Crystal record: ZrTi3S8 (Cm)

This crystal was built from ZrTi3O8 (Cm; itself made from TiO2 by substitution) by replacing O by S.

PBEsol: plane-wave DFT (VASP), gave the structure
SevenNet-0+D3(BJ): machine-learned potential, relaxed for itself
r2SCAN: meta-GGA DFT (VASP), at the PBEsol geometry

Computing times, on virtual CPUs of a shared server
Method | k-points | One run
PBEsol (VASP) | 7×7×3 | 3.5 min on 4 CPUs
r2SCAN (VASP) | 7×7×3 | 4.8 min on 6 CPUs
SevenNet-0+D3(BJ) | n/a | under 1 s on 1 CPU
One run is the wall time to compute the 12-atom cell from scratch, at fixed geometry with those k-points, plus any analysis of its bands, orbitals and charges, which differs between methods.

The cell's proportions changed by 23% as it relaxed. The formation energy's elemental references include the S8 molecule.

{"space_group": "Cm (No. 8)", "abc_angstrom": [11.313, 4.835, 9.788], "angles": [90, 114.67, 90], "sites": [["S", "2a", 0.4976, 0, 0.9853], ["S", "2a", 0.2326, 0, 0.1167], ["S", "2a", 0.0063, 0, 0.7526], ["S", "2a", 0.7634, 0, 0.382], ["S", "2a", 0.4802, 0, 0.4743], ["S", "2a", 0.2237, 0, 0.5983], ["S", "2a", 0.0164, 0, 0.2614], ["S", "2a", 0.7706, 0, 0.9072], ["Ti", "2a", 0.006, 0, 0.0282], ["Ti", "2a", 0.9929, 0, 0.5172], ["Ti", "2a", 0.2545, 0, 0.3647], ["Zr", "2a", 0.2558, 0, 0.862]]}

Zr has 6 S at 2.45 to 2.61 Å; Ti has 6 S at 2.24 to 2.70 Å.

Band gap (eV): PBEsol gives 0.14, r2SCAN gives 0.37
Formation energy (eV/atom): PBEsol gives −1.248, SevenNet-0+D3(BJ) gives −1.337
Volume per atom (Å³): PBEsol gives 20.27, SevenNet-0+D3(BJ) gives 19.71

At 0 K, SevenNet-0+D3(BJ) finds it unstable, with imaginary vibration at the zone centre (down to 39i cm⁻¹).